Computed properties of Re2Pt2SnSb (R3m)

This crystal was derived from Mn2Pt2SnSb (R3m; itself made from MnPtSn by substitution) by replacing Mn by Re.

How was it computed?
We optimised the atoms and lattice with plane-wave PBEsol in VASP, keeping the symmetry. For comparison we relaxed it with the machine-learned potential PET-OMat-S.

Computing times, on virtual CPUs of a shared server
Method | k-points | One run
PBEsol (VASP) | 9×9×9 | 3.4 min on 4 CPUs
SCAN (VASP) | 9×9×9 | 15 min on 6 CPUs
PET-OMat-S | n/a | under 1 s on 1 CPU
One run is the wall time to compute the 6-atom cell from scratch, at fixed geometry with those k-points, plus any analysis of its bands, orbitals and charges, which differs between methods.

A machine-learned potential finds that this structure, once disturbed, distorts and gains at least 285 meV per atom. The density of states is a broadened average over interpolated bands, and can be 20% or more from the value at the Fermi level itself. Bulk Re2Pt2SnSb was computed with parallel spins. At its relaxed geometry under PBEsol, one antiparallel start ends about 40 meV per magnetic atom higher, and no other order was tried.

Where are the atoms?
The crystal is trigonal (R3m). Its primitive cell in JSON:
{"lattice_angstrom": [[2.2071, 3.8228, 0.0], [-2.2071, 3.8228, 0.0], [0.0, -2.5486, 6.8365]], "species": ["Re", "Re", "Sn", "Sb", "Pt", "Pt"], "fractional": [[0.0043, 0.0043, 0.0128], [0.4871, 0.4871, 0.4612], [0.7459, 0.7459, 0.2378], [0.2637, 0.2637, 0.7912], [0.6137, 0.6137, 0.8412], [0.1353, 0.1353, 0.4058]]}

What is known of its stability?
At 0 K, PET-OMat-S finds almost no stiffness against one strain. In PBEsol it is unstable against its elements.

What does the calculation predict?
Method | Formation energy (eV/atom) | Spin moment per atom (μB) | Volume per atom (Å³) | Density of states at E_F (states/eV per atom)
PBEsol | 0.620 | 0.36 | 19.23 | 1.09
PET-OMat-S | 0.602 | n/a | 20.09 | n/a

It has no band gap in PBEsol, and the states at the Fermi level are mainly Re d. SCAN in the program VASP disagrees on the density of states at E_F, giving 0.69 states/eV per atom. Local-orbital PBE in the program CP2K has no result, as it didn't converge within the allowed steps.